Relaxed structures: SrZrPd4Ga4

Biaxial strain was applied to SrZrPd4Ga4 in the (001) plane. Positive strain is tensile. Indices refer to the conventional cell of the ordered crystal (P4mm). The atoms and the rest of the lattice relaxed, so that the only stress is the imposed one.

SrZrPd4Ga4 (P4mm), -1.5% biaxial strain in the (001) plane, relaxed in PBE (VASP):
{"group": "Cmm2", "cell": {"a": 5.827, "b": 5.828, "c": 11.026}, "sites": [["Ga", "2a", 0, 0, 0.8713], ["Ga", "2b", 0, 0.5, 0.1385], ["Ga", "4c", 0.25, 0.25, 0.487], ["Pd", "2a", 0, 0, 0.629], ["Pd", "2b", 0, 0.5, 0.3543], ["Pd", "4c", 0.25, 0.25, 0.0079], ["Sr", "2b", 0, 0.5, 0.7446], ["Zr", "2a", 0, 0, 0.2724]]}

SrZrPd4Ga4 (P4mm), -3% biaxial strain in the (001) plane, relaxed in PBE (VASP):
{"group": "Cmm2", "cell": {"a": 5.738, "b": 5.739, "c": 11.243}, "sites": [["Ga", "2a", 0, 0, 0.1282], ["Ga", "2b", 0, 0.5, 0.8602], ["Ga", "4c", 0.25, 0.25, 0.5122], ["Pd", "2a", 0, 0, 0.3691], ["Pd", "2b", 0, 0.5, 0.6478], ["Pd", "4c", 0.25, 0.25, 0.9919], ["Sr", "2b", 0, 0.5, 0.2552], ["Zr", "2a", 0, 0, 0.7313]]}

SrZrPd4Ga4 (P4mm), -4.5% biaxial strain in the (001) plane, relaxed in PBE (VASP):
{"group": "Cmm2", "cell": {"a": 5.649, "b": 5.651, "c": 11.516}, "sites": [["Ga", "2a", 0, 0, 0.1264], ["Ga", "2b", 0, 0.5, 0.8581], ["Ga", "4c", 0.25, 0.25, 0.5102], ["Pd", "2a", 0, 0, 0.3662], ["Pd", "2b", 0, 0.5, 0.6491], ["Pd", "4c", 0.25, 0.25, 0.9905], ["Sr", "2b", 0, 0.5, 0.2529], ["Zr", "2a", 0, 0, 0.7457]]}

SrZrPd4Ga4 (P4mm), -4.5% biaxial strain in the (001) plane, other dimensions held, relaxed in PBE (VASP):
{"group": "Cmm2", "cell": {"a": 5.649, "b": 5.651, "c": 10.798}, "sites": [["Ga", "2a", 0, 0, 0.1318], ["Ga", "2b", 0, 0.5, 0.8601], ["Ga", "4c", 0.25, 0.25, 0.5102], ["Pd", "2a", 0, 0, 0.3667], ["Pd", "2b", 0, 0.5, 0.645], ["Pd", "4c", 0.25, 0.25, 0.9932], ["Sr", "2b", 0, 0.5, 0.2533], ["Zr", "2a", 0, 0, 0.7364]]}
